Computed properties of Ga8TeSe3S4 (Cm)

The starting structure is that of GaSe (P6_3/mmc), with 1/2 of the Se replaced by S and 1/8 of the Se replaced by Te in one ordered arrangement.

How was it computed?
r2SCAN+D3(BJ): meta-GGA DFT (our DFT code), gave the structure
rVV10: plane-wave DFT (our DFT code), relaxed for itself
MACE-MPA-0+D3(BJ): machine-learned potential, relaxed for itself

Computing times, on virtual CPUs of a shared AMD EPYC server
Method | k-points | One run
r2SCAN+D3(BJ) (our DFT code) | 7×4×7 | 3.6 min on 2 CPUs
r2SCAN+D3(BJ) (VASP) | 7×4×7 | not given
rVV10 (our DFT code) | 7×4×7 | 1.8 min on 4 CPUs
MS-B86bl (VASP) | 7×4×7 | not given
r2SCAN (our DFT code) | 7×4×7 | 2.5 min on 2 CPUs
HSE06+D3(BJ) (our DFT code) | 3×2×3 | 96 s on 2 CPUs
MACE-MPA-0+D3(BJ) | n/a | under 1 s on 1 CPU
One run is the wall time to compute the 16-atom cell from scratch, at fixed geometry with those k-points, plus any analysis of its bands, orbitals and charges, which differs between methods. Semilocal runs correct the energies, forces and stresses of HSE06+D3(BJ) (our DFT code) for a coarse k-mesh, and a single run's time leaves them out.

The formation energy's elemental references include the S8 molecule.

What does the calculation predict?
Property | r2SCAN+D3(BJ) | rVV10 | MACE-MPA-0+D3(BJ)
Formation energy (eV/atom) | −0.703 | −0.604 | −0.615
Bulk modulus (GPa) | n/a | 31 | 37
Shear modulus (GPa) | n/a | 17 | 22

What is known of its stability?
At 0 K, rVV10 finds no imaginary vibration at the zone centre.

Where are the atoms?
data_Ga8TeSe3S4
_symmetry_space_group_name_H-M 'Cm'
_symmetry_Int_Tables_number 8
_cell_length_a 32.793
_cell_length_b 3.713
_cell_length_c 6.406
_cell_angle_alpha 90
_cell_angle_beta 101.23
_cell_angle_gamma 90
loop_
_atom_site_label
_atom_site_fract_x
_atom_site_fract_y
_atom_site_fract_z
S1 0.3014 0 0.6334
S2 0.699 0 0.3665
S3 0.8013 0 0.1338
S4 0.5594 0 0.2274
Ga1 0.4082 0 0.0748
Ga2 0.1669 0 0.494
Ga3 0.0911 0 0.4158
Ga4 0.3326 0 0.9987
Ga5 0.9084 0 0.5733
Ga6 0.667 0 0.0066
Ga7 0.5917 0 0.9374
Ga8 0.8327 0 0.4982
Se1 0.2028 0 0.8691
Se2 0.4447 0 0.7775
Se3 0.9451 0 0.2762
Te1 0.0478 0 0.7171